Relaxed structures: Y2Si2O7

In Y2Si2O7, every Y atom was replaced by Sc, In or Lu. Each began in the structure of Y2Si2O7, and the atoms and the lattice relaxed within its symmetry.

Y2Si2O7 (C2/m), relaxed in PBEsol (VASP):
{"group": "C2/m", "cell": {"a": 6.854, "b": 8.966, "c": 4.74, "beta": 101.79}, "sites": [["O", "2c", 0, 0, 0.5], ["O", "4i", 0.1171, 0.5, 0.2842], ["O", "8j", 0.2364, 0.1504, 0.2207], ["Si", "4i", 0.2196, 0, 0.4122], ["Y", "4g", 0, 0.3065, 0]]}

Lu2Si2O7 (C2/m), relaxed in PBEsol (VASP):
{"group": "C2/m", "cell": {"a": 6.746, "b": 8.836, "c": 4.741, "beta": 102.03}, "sites": [["Lu", "4g", 0, 0.3075, 0], ["O", "2c", 0, 0, 0.5], ["O", "4i", 0.1129, 0.5, 0.2838], ["O", "8j", 0.2368, 0.1526, 0.2187], ["Si", "4i", 0.2214, 0, 0.4109]]}

Lu2Si2O7 (C2/m), relaxed in LDA (GPAW):
{"group": "C2/m", "cell": {"a": 6.692, "b": 8.739, "c": 4.716, "beta": 101.98}, "sites": [["Lu", "4g", 0, 0.3066, 0], ["O", "2c", 0, 0, 0.5], ["O", "4i", 0.1106, 0.5, 0.2821], ["O", "8j", 0.2382, 0.1539, 0.2187], ["Si", "4i", 0.2233, 0, 0.4117]]}

Sc2Si2O7 (C2/m), held on the lattice of Y2Si2O7, relaxed in PBEsol (VASP):
{"group": "C2/m", "cell": {"a": 6.854, "b": 8.966, "c": 4.74, "beta": 101.79}, "sites": [["O", "2c", 0, 0, 0.5], ["O", "4i", 0.1127, 0.5, 0.2825], ["O", "8j", 0.2322, 0.1528, 0.207], ["Sc", "4g", 0, 0.3147, 0], ["Si", "4i", 0.2181, 0, 0.4044]]}

Sc2Si2O7 (C2/m), held on the lattice of Y2Si2O7, relaxed in LDA (GPAW):
{"group": "C2/m", "cell": {"a": 6.803, "b": 8.864, "c": 4.709, "beta": 101.74}, "sites": [["O", "2c", 0, 0, 0.5], ["O", "4i", 0.1106, 0.5, 0.2808], ["O", "8j", 0.2331, 0.154, 0.2058], ["Sc", "4g", 0, 0.3142, 0], ["Si", "4i", 0.2197, 0, 0.4046]]}
